Relaxed structures: RbYCl2Br2

In RbYCl2Br2, every Rb atom was replaced by Na, K or Cs. Each began in the structure of RbYCl2Br2, and the atoms and the lattice relaxed within its symmetry.

RbYCl2Br2 (R3m), unstable to distortion according to a learned potential, relaxed in PBEsol (VASP):
{"group": "R3m", "cell": {"a": 5.026, "c": 25.627}, "sites": [["Br", "3a", 0, 0, 0.1424], ["Br", "3a", 0, 0, 0.6054], ["Cl", "3a", 0, 0, 0.3969], ["Cl", "3a", 0, 0, 0.8524], ["Rb", "3a", 0, 0, 0.0045], ["Y", "3a", 0, 0, 0.4984]]}

NaYCl2Br2 (R3m), unstable to distortion according to a learned potential, relaxed in PBEsol (VASP):
{"group": "R3m", "cell": {"a": 4.927, "c": 23.229}, "sites": [["Br", "3a", 0, 0, 0.1365], ["Br", "3a", 0, 0, 0.6181], ["Cl", "3a", 0, 0, 0.3869], ["Cl", "3a", 0, 0, 0.8589], ["Na", "3a", 0, 0, 0.0007], ["Y", "3a", 0, 0, 0.4989]]}

KYCl2Br2 (R3m), unstable to distortion according to a learned potential, relaxed in PBEsol (VASP):
{"group": "R3m", "cell": {"a": 4.998, "c": 24.682}, "sites": [["Br", "3a", 0, 0, 0.1408], ["Br", "3a", 0, 0, 0.6098], ["Cl", "3a", 0, 0, 0.393], ["Cl", "3a", 0, 0, 0.8542], ["K", "3a", 0, 0, 0.0037], ["Y", "3a", 0, 0, 0.4985]]}

CsYCl2Br2 (R3m), unstable to distortion according to a learned potential, relaxed in PBEsol (VASP):
{"group": "R3m", "cell": {"a": 5.052, "c": 26.971}, "sites": [["Br", "3a", 0, 0, 0.4], ["Br", "3a", 0, 0, 0.8563], ["Cl", "3a", 0, 0, 0.1494], ["Cl", "3a", 0, 0, 0.5979], ["Cs", "3a", 0, 0, 0.9948], ["Y", "3a", 0, 0, 0.5016]]}

CsYCl2Br2 (R3m), held on the lattice of RbYCl2Br2, relaxed in r2SCAN (VASP):
{"group": "R3m", "cell": {"a": 5.095, "c": 25.753}, "sites": [["Br", "3a", 0, 0, 0.1441], ["Br", "3a", 0, 0, 0.6036], ["Cl", "3a", 0, 0, 0.3981], ["Cl", "3a", 0, 0, 0.8524], ["Cs", "3a", 0, 0, 0.0036], ["Y", "3a", 0, 0, 0.4983]]}

CsYCl2Br2 (R3m), held on the lattice of RbYCl2Br2, relaxed in PBEsol (VASP):
{"group": "R3m", "cell": {"a": 5.026, "c": 25.627}, "sites": [["Br", "3a", 0, 0, 0.1438], ["Br", "3a", 0, 0, 0.6037], ["Cl", "3a", 0, 0, 0.3981], ["Cl", "3a", 0, 0, 0.8521], ["Cs", "3a", 0, 0, 0.0041], ["Y", "3a", 0, 0, 0.4983]]}
